Hexagonal CrV3C2N2 from first principles

This crystal was derived from CrMo3C2N2 (P-6m2; itself made from MoN by substitution) by replacing Mo by V.

How was it computed?
We optimised the atoms and lattice with plane-wave r2SCAN in VASP, keeping the symmetry. We then ran the hybrid HSE06 (VASP) on the result. For comparison we relaxed it with PBEsol (GPAW).

Computing times, on virtual CPUs of a shared Intel Xeon server
Method | k-points | One run
r2SCAN (VASP) | 14×14×3 | not given
PBEsol (GPAW) | 14×14×3 | 2.2 min on 6 CPUs
HSE06 (VASP) | 8×8×2 | not given
PBEsol+DMFT (w2dynamics) | 24×24×6 | not given
One run is the wall time to compute the 8-atom cell from scratch, at fixed geometry with those k-points, plus any analysis of its bands, orbitals and charges, which differs between methods. DMFT's k-points and times are for primitive cells, which can have fewer atoms, and one run covers its bands and all the iterations of its loop.

r2SCAN tends to overstate a metal's moments. The formation energy's elemental references include diamond-cubic C. Optical values are for the mean permittivity over polarisations, from direct transitions, broadened by 0.1 eV or more, and lack excitons, local fields and phonons. They have a k-mesh of their own (22×22×6), which can leave them a few per cent off. Free electrons have Gaussian fillings of 0.2 eV here, and an assumed damping of 0.1 eV. In tests on known metals, the reflectance of orange or red light was typically 5 points off, but up to 30 in coloured ones such as copper and gold. Where d or f shells are partly filled, semilocal DFT can put their empty levels several eV too low, or make an insulator a metal, and the spectrum is then far off. In tests on known crystals, the index and extinction at 193 nm were typically 0.1 off, and at times 0.6. The spins were started parallel, and another order may lie lower.

What does the calculation predict?
Property | Method and value
Formation energy (eV/atom) | r2SCAN gives −0.576, PBEsol gives −0.576
Spin moment per atom (μB) | r2SCAN gives 0.36, HSE06 gives 0.47, PBEsol gives 0.06
Volume per atom (Å³) | r2SCAN gives 8.86, PBEsol gives 8.60
Reflectance at 589 nm (%) | r2SCAN gives 52.6, PBEsol gives 51.4
Refractive index at 589 nm | r2SCAN gives 3.67, PBEsol gives 3.03
Extinction coefficient at 193 nm | r2SCAN gives 2.29, PBEsol gives 2.10

It has no band gap in r2SCAN, and the states at the Fermi level are mainly V d and Cr d. Dynamical mean-field theory (PBEsol+DMFT in w2dynamics; U = 5.7 eV and J = 0.7 eV on Cr d; U = 5.8 eV and J = 0.64 eV on V d; a static U of 6 eV on N p) describes the paramagnet at 600 K. Such results depend on U and J, and some true Mott insulators stay metals. The paramagnet is a Fermi liquid. It has a mass enhancement of 1.4 and no large unscreened d moment.

What is known of its stability?
At 0 K, the machine-learned potential MACE-MPA-0 finds no imaginary vibration in a supercell of 32 atoms.

Where are the atoms?
The crystal is hexagonal (P-6m2). Its primitive cell in POSCAR format:
CrV3C2N2
1.0
2.8025 0 0
-1.4012 2.427 0
0 0 10.4269
C N Cr V
2 2 1 3
Direct
0.6667 0.3333 0.3706
0.6667 0.3333 0.6294
0.3333 0.6667 0.1209
0.3333 0.6667 0.8791
0 0 0
0 0 0.5
0 0 0.2475
0 0 0.7525